Crystal record: SnPbSSe (Pmn21)

SnPbSSe was derived from SnGeSSe (Pmn21; itself made from GeSe by substitution) by replacing Ge by Pb.

How was it computed?
We optimised the atoms and lattice with plane-wave rev-vdW-DF2 in VASP, keeping the symmetry. We then ran the hybrid HSE06@PBE (GPAW), r2SCAN+rVV10 (VASP) and LDA (GPAW) on the result.

Computing times, on virtual CPUs of a shared server
Method | k-points | One run
rev-vdW-DF2 (VASP) | 9×3×8 | not given
LDA (GPAW) | 9×3×8 | 4.3 min on 6 CPUs
r2SCAN+rVV10 (VASP) | 9×3×8 | not given
HSE06@PBE (GPAW) | 5×2×5 | 9.4 min on 4 CPUs
One run is the wall time to compute the 8-atom cell from scratch, at fixed geometry with those k-points, plus any analysis of its bands, orbitals and charges, which differs between methods.

Spin-orbit coupling is left out of the properties listed below, though the crystal holds Pb. The formation energy's elemental references include the S8 molecule. In rev-vdW-DF2, the conduction edge lies off the points of symmetry and was only roughly located, which at times puts the electron mass 10% or more off. In rev-vdW-DF2, the valence edge lies off the points of symmetry and was only roughly located, which at times puts the hole mass 10% or more off.

Where are the atoms?
data_SnPbSSe
_symmetry_space_group_name_H-M 'Pmn21'
_symmetry_Int_Tables_number 31
_cell_length_a 4.198
_cell_length_b 11.698
_cell_length_c 4.396
_cell_angle_alpha 90
_cell_angle_beta 90
_cell_angle_gamma 90
loop_
_atom_site_label
_atom_site_fract_x
_atom_site_fract_y
_atom_site_fract_z
S1 0 0.3998 0.0236
Pb1 0 0.1339 0.4034
Se1 0 0.8887 0.4412
Sn1 0 0.6219 0.1317

Sn has 3 S at 2.64 to 2.73 Å; Pb has 5 Se at 2.87 to 3.17 Å.

What does the calculation predict?
Band gap (eV): rev-vdW-DF2 gives 0.74, HSE06@PBE gives 1.22, r2SCAN+rVV10 gives 1.03, LDA gives 0.65
Formation energy (eV/atom): rev-vdW-DF2 gives −0.549
Volume per atom (Å³): rev-vdW-DF2 gives 26.99
Harmonic-mean electron mass (m_e): rev-vdW-DF2 gives 0.189, r2SCAN+rVV10 gives 0.214, LDA gives 0.186
Harmonic-mean hole mass (m_e): rev-vdW-DF2 gives 0.25, r2SCAN+rVV10 gives 0.26, LDA gives 0.24

In rev-vdW-DF2 the gap is indirect; the valence edge is mainly Se p.